Relaxed structures: ScYAl2O6

Hydrostatic pressure was applied to ScYAl2O6. The atoms and the lattice relaxed at each pressure.

ScYAl2O6 (R32), at 1.5 GPa, relaxed in PBEsol (VASP):
{"group": "R32", "cell": {"a": 5.181, "c": 12.488}, "sites": [["Al", "6c", 0, 0, 0.2493], ["O", "9d", 0, 0.3991, 0], ["O", "9e", 0, 0.5792, 0.5], ["Sc", "3a", 0, 0, 0], ["Y", "3b", 0, 0, 0.5]]}

ScYAl2O6 (R32), at 3 GPa, relaxed in PBEsol (VASP):
{"group": "R32", "cell": {"a": 5.17, "c": 12.449}, "sites": [["Al", "6c", 0, 0, 0.2493], ["O", "9d", 0, 0.3995, 0], ["O", "9e", 0, 0.5789, 0.5], ["Sc", "3a", 0, 0, 0], ["Y", "3b", 0, 0, 0.5]]}

ScYAl2O6 (R32), at 4.5 GPa, relaxed in PBEsol (VASP):
{"group": "R32", "cell": {"a": 5.16, "c": 12.414}, "sites": [["Al", "6c", 0, 0, 0.2493], ["O", "9d", 0, 0.3998, 0], ["O", "9e", 0, 0.5786, 0.5], ["Sc", "3a", 0, 0, 0], ["Y", "3b", 0, 0, 0.5]]}

ScYAl2O6 (R32), at 6 GPa, relaxed in PBEsol (VASP):
{"group": "R32", "cell": {"a": 5.151, "c": 12.378}, "sites": [["Al", "6c", 0, 0, 0.2494], ["O", "9d", 0, 0.4001, 0], ["O", "9e", 0, 0.5783, 0.5], ["Sc", "3a", 0, 0, 0], ["Y", "3b", 0, 0, 0.5]]}
